Relaxed structures: Ga5P2As3

One point defect at a time was put into Ga5P2As3: As-on-P antisite; As vacancy (site 1 of 2). The perfect cell has 30 atoms. Its lattice was held, and the atoms relaxed.

Ga5P2As3 (Cm), relaxed in r2SCAN (VASP):
{"group": "Cm", "cell": {"a": 6.83, "b": 19.738, "c": 3.946, "beta": 125.29}, "sites": [["As", "2a", 0.2493, 0.5, 0.7492], ["As", "4b", 0.2501, 0.1029, 0.7499], ["Ga", "2a", 0.4937, 0, 0.9935], ["Ga", "4b", 0.0096, 0.2967, 0.01], ["Ga", "4b", 0.4933, 0.3968, 0.993], ["P", "4b", 0.2505, 0.2985, 0.7509]]}

Ga5P2As3 (Cm), relaxed in PBEsol (VASP):
{"group": "Cm", "cell": {"a": 6.817, "b": 19.7, "c": 3.939, "beta": 125.3}, "sites": [["As", "2a", 0.2506, 0, 0.2507], ["As", "4b", 0.2499, 0.3969, 0.2499], ["Ga", "2a", 0.0067, 0.5, 0.0068], ["Ga", "4b", 0.007, 0.1034, 0.007], ["Ga", "4b", 0.4897, 0.2035, 0.9897], ["P", "4b", 0.2497, 0.2017, 0.2497]]}

A neutral As-on-P antisite in Ga5P2As3 (Cm), 30-atom cell, relaxed in r2SCAN (VASP):
30
Lattice="-3.9462 0 -5.5749 -7.8924 0 5.5749 -1.9731 9.8691 -2.7874" pbc="T T T"
Ga -3.956 1.977 -5.579
Ga -7.9 9.866 -5.602
Ga -3.953 5.908 -5.491
As -5.932 2.024 -4.168
P -5.929 5.901 -4.167
As -9.868 9.866 -4.178
As -5.917 9.865 -4.191
Ga -9.815 4.015 -2.77
Ga -2.025 4.013 -2.769
Ga -9.862 7.828 -2.82
Ga -5.923 7.838 -2.817
Ga -5.919 4.016 -2.732
As -11.84 3.974 -1.393
P -7.881 3.979 -1.39
P -3.957 3.978 -1.39
As -7.893 7.844 -1.387
As -3.943 7.844 -1.398
As -11.836 7.853 -1.394
Ga -7.891 2.038 -0.038
Ga -3.941 2.029 -0.047
Ga -3.942 5.865 0.045
Ga -7.892 5.858 0.052
As -9.865 2.019 1.392
As -5.91 2.024 1.382
P -9.866 5.901 1.394
P -5.91 5.9 1.384
As -9.866 9.847 1.389
Ga -9.861 0.002 2.754
Ga -5.918 0.005 2.757
Ga -9.858 7.824 2.755

A neutral As-on-P antisite in Ga5P2As3 (Cm), 30-atom cell, relaxed in PBEsol (VASP):
30
Lattice="-3.9392 0 -5.5636 -7.8784 0 5.5636 -1.9696 9.8501 -2.7818" pbc="T T T"
Ga -3.947 1.972 -5.57
Ga -7.887 9.848 -5.593
Ga -3.947 5.894 -5.474
As -5.921 2.025 -4.16
P -5.919 5.889 -4.158
As -9.851 9.846 -4.168
As -5.906 9.845 -4.184
Ga -9.796 4.011 -2.762
Ga -2.025 4.008 -2.76
Ga -9.846 7.809 -2.816
Ga -5.917 7.82 -2.811
Ga -5.907 4.012 -2.723
As -11.82 3.967 -1.391
P -7.866 3.974 -1.389
P -3.95 3.975 -1.387
As -11.816 7.834 -1.39
As -7.881 7.825 -1.382
As -3.937 7.827 -1.396
Ga -3.934 2.029 -0.051
Ga -7.878 2.039 -0.041
Ga -3.933 5.854 0.048
Ga -7.878 5.842 0.058
As -9.847 2.019 1.39
As -5.899 2.024 1.378
P -9.849 5.887 1.39
P -5.898 5.888 1.379
As -9.847 9.826 1.386
Ga -9.841 0.002 2.747
Ga -5.907 0.006 2.748
Ga -9.841 7.804 2.748

A neutral As vacancy (site 1 of 2) in Ga5P2As3 (Cm), 30-atom cell, spin-polarized, relaxed in r2SCAN (VASP):
29
Lattice="-3.9462 0 -5.5749 -7.8924 0 5.5749 -1.9731 9.8691 -2.7874" pbc="T T T"
Ga -7.848 9.823 -5.584
Ga -3.957 5.877 -5.525
As -5.957 1.967 -4.182
P -5.919 5.826 -4.183
As -5.9 9.83 -4.138
Ga -9.873 7.875 -2.851
Ga -5.913 7.764 -2.841
Ga -5.911 3.949 -2.73
Ga -2.076 3.955 -2.688
Ga -9.902 4.267 -2.576
As -7.886 0.056 -1.428
P -11.893 3.961 -1.387
P -7.899 3.953 -1.387
As -3.914 7.817 -1.432
As -11.841 7.869 -1.395
As -7.888 7.892 -1.415
P -4.042 3.811 -1.254
Ga -11.845 1.985 -0.065
Ga -3.923 5.803 0.01
Ga -7.952 5.885 0.04
Ga -7.735 2.03 0.07
Ga -4.24 1.814 0.279
P -5.934 5.906 1.34
As -9.854 2.029 1.382
P -9.901 5.872 1.425
Ga -5.716 0.325 2.383
Ga -9.822 7.891 2.675
Ga -9.83 0.037 2.786
As -7.726 0.064 4.008

A neutral As vacancy (site 1 of 2) in Ga5P2As3 (Cm), 30-atom cell, spin-polarized, relaxed in PBEsol (VASP):
29
Lattice="-3.9392 0 -5.5636 -7.8784 0 5.5636 -1.9696 9.8501 -2.7818" pbc="T T T"
Ga -7.886 9.817 -5.592
Ga -3.94 5.855 -5.514
As -5.973 1.987 -4.186
P -5.913 5.835 -4.184
As -5.942 9.841 -4.136
Ga -9.862 7.833 -2.852
Ga -1.971 0.039 -2.774
Ga -5.93 7.772 -2.838
Ga -5.899 3.964 -2.734
Ga -2.019 3.951 -2.71
Ga -9.816 4.161 -2.565
As -7.927 0.047 -1.446
P -11.84 3.944 -1.387
As -11.824 7.848 -1.384
As -3.93 7.811 -1.436
As -7.89 7.897 -1.394
P -7.824 3.897 -1.325
P -3.994 3.862 -1.318
Ga -11.818 1.989 -0.048
Ga -3.92 5.812 0.008
Ga -7.912 5.859 0.044
Ga -7.592 1.94 0.139
Ga -4.219 1.936 0.169
As -9.787 2.016 1.366
P -5.903 5.847 1.359
P -9.865 5.859 1.409
Ga -5.852 0.366 2.42
Ga -9.817 7.846 2.69
As -7.774 0.041 4.053
